Relaxed structures: MgSb2O6

Films of MgSb2O6 with (100) faces were cut to different thicknesses. Each has the bulk's composition, and bare surfaces. The in-plane lattice was held at the bulk's, and all atoms relaxed.

MgSb2O6 (P42/mnm), relaxed in PBE (Quantum ESPRESSO):
{"group": "P4_2/mnm", "cell": {"a": 4.742, "c": 9.407}, "sites": [["Mg", "2a", 0, 0, 0], ["O", "4f", 0.1901, 0.8099, 0.5], ["O", "8j", 0.1972, 0.8028, 0.171], ["Sb", "4e", 0, 0, 0.3323]]}

The (100) surface of MgSb2O6 (P42/mnm), 4.7 Å film, relaxed in PBE (Quantum ESPRESSO):
18
Lattice="9.4068 0 0 0 4.7415 0 0 0 17.2303" pbc="T T F"
O 1.713 0.764 6.345
O 7.694 0.764 6.345
O 4.703 0.949 6.48
Mg 0 0.192 7.277
Sb 3.127 0.198 7.461
Sb 6.28 0.198 7.461
O 1.613 3.694 8.16
O 7.793 3.694 8.16
O 4.703 3.77 8.185
O 0 1.399 9.046
O 3.09 1.323 9.07
O 6.317 1.323 9.07
Sb 1.577 2.569 9.77
Sb 7.83 2.569 9.77
Mg 4.703 2.562 9.954
O 0 3.32 10.75
O 2.99 3.135 10.885
O 6.416 3.135 10.885

The (100) surface of MgSb2O6 (P42/mnm), 7.1 Å film, relaxed in r2SCAN (VASP):
27
Lattice="9.2609 0 0 0 4.6637 0 0 0 19.5941" pbc="T T F"
O 1.67 0.602 6.363
O 7.591 0.602 6.363
O 4.63 0.86 6.527
Mg 0 0.044 7.33
Sb 3.075 0.086 7.469
Sb 6.186 0.086 7.469
O 4.63 3.631 8.165
O 1.617 3.589 8.287
O 7.644 3.589 8.287
O 0 1.381 8.927
O 3.065 1.329 8.969
O 6.195 1.329 8.969
Sb 1.542 2.332 9.797
Mg 4.63 2.332 9.797
Sb 7.719 2.332 9.797
O 3.065 3.335 10.625
O 6.195 3.335 10.625
O 0 3.282 10.667
O 1.617 1.075 11.307
O 7.644 1.075 11.307
O 4.63 1.033 11.429
Sb 3.075 4.578 12.126
Sb 6.186 4.578 12.126
Mg 0 4.62 12.264
O 4.63 3.804 13.067
O 1.67 4.062 13.232
O 7.591 4.062 13.232

The (100) surface of MgSb2O6 (P42/mnm), 7.1 Å film, relaxed in PBE (Quantum ESPRESSO):
27
Lattice="9.4068 0 0 0 4.7415 0 0 0 19.5941" pbc="T T F"
O 1.699 0.583 6.311
O 7.708 0.583 6.311
O 4.703 0.86 6.46
Mg 0 0.042 7.307
Sb 3.126 0.09 7.436
Sb 6.281 0.09 7.436
O 4.703 3.689 8.138
O 1.636 3.648 8.263
O 7.771 3.648 8.263
O 0 1.41 8.904
O 3.123 1.358 8.952
O 6.284 1.358 8.952
Sb 1.565 2.371 9.797
Mg 4.703 2.371 9.797
Sb 7.841 2.371 9.797
O 3.123 3.383 10.642
O 6.284 3.383 10.642
O 0 3.331 10.69
O 1.636 1.093 11.331
O 7.771 1.093 11.331
O 4.703 1.052 11.456
Sb 3.126 4.652 12.159
Sb 6.281 4.652 12.159
Mg 0 4.7 12.287
O 4.703 3.881 13.134
O 1.699 4.158 13.283
O 7.708 4.158 13.283

The (100) surface of MgSb2O6 (P42/mnm), 9.5 Å film, relaxed in r2SCAN (VASP):
36
Lattice="9.2609 0 0 0 4.6637 0 0 0 21.9578" pbc="T T F"
O 1.671 0.648 6.368
O 7.59 0.648 6.368
O 4.63 0.903 6.529
Mg 0 0.096 7.339
Sb 3.075 0.142 7.48
Sb 6.186 0.142 7.48
O 4.63 3.702 8.2
O 1.622 3.656 8.312
O 7.639 3.656 8.312
O 0 1.436 8.923
O 3.067 1.405 8.964
O 6.194 1.405 8.964
Sb 1.548 2.377 9.804
Mg 4.63 2.405 9.831
Sb 7.713 2.377 9.804
O 0 3.29 10.663
O 3.043 3.345 10.705
O 6.218 3.345 10.705
O 1.588 1.013 11.253
O 4.63 0.958 11.295
O 7.673 1.013 11.253
Mg 0 0.073 12.127
Sb 3.083 0.045 12.154
Sb 6.178 0.045 12.154
O 1.564 3.737 12.994
O 7.697 3.737 12.994
O 4.63 3.768 13.035
O 3.008 1.324 13.646
O 6.253 1.324 13.646
O 0 1.37 13.758
Sb 1.555 2.474 14.478
Sb 7.706 2.474 14.478
Mg 4.63 2.428 14.619
O 0 3.235 15.429
O 2.959 2.98 15.59
O 6.302 2.98 15.59

The (100) surface of MgSb2O6 (P42/mnm), 9.5 Å film, relaxed in PBE (Quantum ESPRESSO):
36
Lattice="9.4068 0 0 0 4.7415 0 0 0 21.9578" pbc="T T F"
O 1.701 0.638 6.3
O 7.706 0.638 6.3
O 4.703 0.91 6.449
Mg 0 0.1 7.297
Sb 3.126 0.15 7.431
Sb 6.281 0.15 7.431
O 4.703 3.765 8.157
O 1.639 3.719 8.268
O 7.767 3.719 8.268
O 3.123 1.439 8.931
O 6.284 1.439 8.931
O 0 1.467 8.886
Sb 1.572 2.421 9.786
Sb 7.835 2.421 9.786
Mg 4.703 2.451 9.816
O 0 3.341 10.665
O 3.097 3.396 10.702
O 6.31 3.396 10.702
O 1.606 1.025 11.256
O 4.703 0.97 11.292
O 7.8 1.025 11.256
Mg 0 0.08 12.142
Sb 3.131 0.051 12.172
Sb 6.275 0.051 12.172
O 1.581 3.81 13.027
O 7.826 3.81 13.027
O 4.703 3.838 13.072
O 3.064 1.349 13.69
O 6.343 1.349 13.69
O 0 1.394 13.801
Sb 1.578 2.521 14.527
Sb 7.829 2.521 14.527
Mg 4.703 2.471 14.661
O 0 3.281 15.509
O 3.003 3.008 15.658
O 6.404 3.008 15.658
